Computed properties of WCrP4 (Cm)

WCrP4 was modelled from WMoP4 (Cm; itself made from MoP2 by substitution) by replacing Mo by Re, then replacing Re by Cr.

How was it computed?
PBE: plane-wave DFT (VASP), gave the structure
MACE-MPA-0: machine-learned potential, relaxed for itself

Computing times, on virtual CPUs of a shared server
Method | k-points | One run
PBE (VASP) | 12×12×8 | not given
r2SCAN (GPAW) | 12×12×8 | 9.7 min on 8 CPUs
MACE-MPA-0 | n/a | under 1 s on 1 CPU
One run is the wall time to compute the 6-atom cell from scratch, at fixed geometry with those k-points, plus any analysis of its bands, orbitals and charges, which differs between methods.

The density of states is a broadened average over interpolated bands, and can be 20% or more from the value at the Fermi level itself. The properties listed below are for a state with no moment on Cr. The formation energy's elemental references include orthorhombic P.

Where are the atoms?
The crystal is monoclinic, Cm (No. 8), with a = 11.009 Å, b = 3.089 Å, c = 4.919 Å, β = 90.0°. Its sites are P 2a (0.4349, 0, 0.385), 2a (0.5720, 0, 0.868), 2a (0.6989, 0, 0.207), 2a (0.2934, 0, 0.691); Cr 2a (0.0944, 0, 0.500); W 2a (0.9064, 0, 0.998).

What is known of its stability?
At 0 K, local-orbital PBE in the program CP2K finds no imaginary vibration at the zone centre.

What does the calculation predict?
Property | PBE | MACE-MPA-0
Formation energy (eV/atom) | −0.391 | −0.357
Volume per atom (Å³) | 13.94 | 13.97
Bulk modulus (GPa) | n/a | 156
Density of states at E_F (states/eV per atom) | 0.20 | n/a
Highest phonon at Γ (cm⁻¹) | n/a | 391

It has no band gap in PBE, and the states at the Fermi level are mainly Cr d and W d. Local-orbital PBE in the program CP2K disagrees on the highest TO phonon at Γ, giving 522 cm⁻¹.